Relaxed structures: WO3

In WO3, a fraction x of the O atoms was replaced by S. Every composition used one cell of 8 atoms with 6 of these sites, and the atoms and the lattice relaxed.

WO3 (P4/nmm), relaxed in vdW-DF3-opt1 (Quantum ESPRESSO):
{"group": "P4/nmm", "origin": 2, "cell": {"a": 5.339, "c": 3.935}, "sites": [["O", "2c", 0.25, 0.25, 0.4864], ["O", "4d", 0, 0, 0], ["W", "2c", 0.25, 0.25, 0.9364]]}

WO3 (P4/nmm), relaxed in HSE12 (VASP):
{"group": "P4/nmm", "origin": 2, "cell": {"a": 5.285, "c": 3.948}, "sites": [["O", "2c", 0.25, 0.25, 0.4928], ["O", "4d", 0, 0, 0], ["W", "2c", 0.25, 0.25, 0.9318]]}

W2SO5 (P4mm), relaxed in PBEsol (Quantum ESPRESSO):
{"group": "P4mm", "cell": {"a": 5.215, "c": 5.173}, "sites": [["O", "1a", 0, 0, 0.5716], ["O", "4d", 0.2496, 0.2496, 0.9914], ["S", "1b", 0.5, 0.5, 0.4849], ["W", "1a", 0, 0, 0.9028], ["W", "1b", 0.5, 0.5, 0.0753]]}

WS2O (Cmme), unstable to distortion according to a learned potential, relaxed in PBEsol (Quantum ESPRESSO):
{"group": "Cmme", "cell": {"a": 7.257, "b": 9.11, "c": 5.513}, "sites": [["O", "4e", 0.25, 0.25, 0], ["S", "4c", 0, 0, 0], ["S", "4g", 0, 0.25, 0.4766], ["W", "4g", 0, 0.25, 0.0915]]}

WS2O (Cmme), unstable to distortion according to a learned potential, relaxed in vdW-DF3-opt1 (Quantum ESPRESSO):
{"group": "Cmme", "cell": {"a": 7.27, "b": 9.14, "c": 5.446}, "sites": [["O", "4e", 0.25, 0.25, 0], ["S", "4c", 0, 0, 0], ["S", "4g", 0, 0.25, 0.4843], ["W", "4g", 0, 0.25, 0.0932]]}

WS2O (Cmme), unstable to distortion according to a learned potential, relaxed in HSE06 (VASP) (doubtful: it relaxed to a cell whose proportions differ from the given one's by over 8%):
{"group": "Cmme", "cell": {"a": 7.193, "b": 9.096, "c": 6.447}, "sites": [["O", "4e", 0.25, 0.25, 0], ["S", "4c", 0, 0, 0], ["S", "4g", 0, 0.25, 0.4093], ["W", "4g", 0, 0.25, 0.0838]]}

WS2O (Cmme), unstable to distortion according to a learned potential, relaxed in HSE12 (VASP) (doubtful: it relaxed to a cell whose proportions differ from the given one's by over 8%):
{"group": "Cmme", "cell": {"a": 7.172, "b": 9.078, "c": 6.453}, "sites": [["O", "4e", 0.25, 0.25, 0], ["S", "4c", 0, 0, 0], ["S", "4g", 0, 0.25, 0.4079], ["W", "4g", 0, 0.25, 0.0839]]}

W2S5O (C2/m), unstable to distortion according to a learned potential, relaxed in PBEsol (Quantum ESPRESSO):
{"group": "C2/m", "cell": {"a": 8.06, "b": 9.015, "c": 5.676, "beta": 91.07}, "sites": [["O", "2a", 0, 0, 0], ["S", "2b", 0, 0.5, 0], ["S", "4e", 0.25, 0.25, 0], ["S", "4i", 0.2104, 0, 0.5315], ["W", "4i", 0.2245, 0, 0.9049]]}

W2S5O (C2/m), unstable to distortion according to a learned potential, relaxed in HSE06 (VASP) (doubtful: it relaxed to a cell whose proportions differ from the given one's by over 8%):
{"group": "C2/m", "cell": {"a": 8.014, "b": 9.026, "c": 6.401, "beta": 93.41}, "sites": [["O", "2b", 0, 0.5, 0], ["S", "2a", 0, 0, 0], ["S", "4e", 0.25, 0.25, 0], ["S", "4i", 0.2412, 0.5, 0.4158], ["W", "4i", 0.23, 0.5, 0.0877]]}

WS3 (P4/nmm), unstable to distortion according to a learned potential, relaxed in r2SCAN (VASP):
{"group": "P4/nmm", "origin": 2, "cell": {"a": 6.335, "c": 6.011}, "sites": [["S", "2c", 0.25, 0.25, 0.5509], ["S", "4d", 0, 0, 0], ["W", "2c", 0.25, 0.25, 0.9025]]}

WS3 (P4/nmm), unstable to distortion according to a learned potential, relaxed in HSE06 (VASP):
{"group": "P4/nmm", "origin": 2, "cell": {"a": 6.316, "c": 6.418}, "sites": [["S", "2c", 0.25, 0.25, 0.583], ["S", "4d", 0, 0, 0], ["W", "2c", 0.25, 0.25, 0.9095]]}

WS3 (P4/nmm), unstable to distortion according to a learned potential, relaxed in HSE12 (VASP):
{"group": "P4/nmm", "origin": 2, "cell": {"a": 6.303, "c": 6.394}, "sites": [["S", "2c", 0.25, 0.25, 0.5827], ["S", "4d", 0, 0, 0], ["W", "2c", 0.25, 0.25, 0.9092]]}
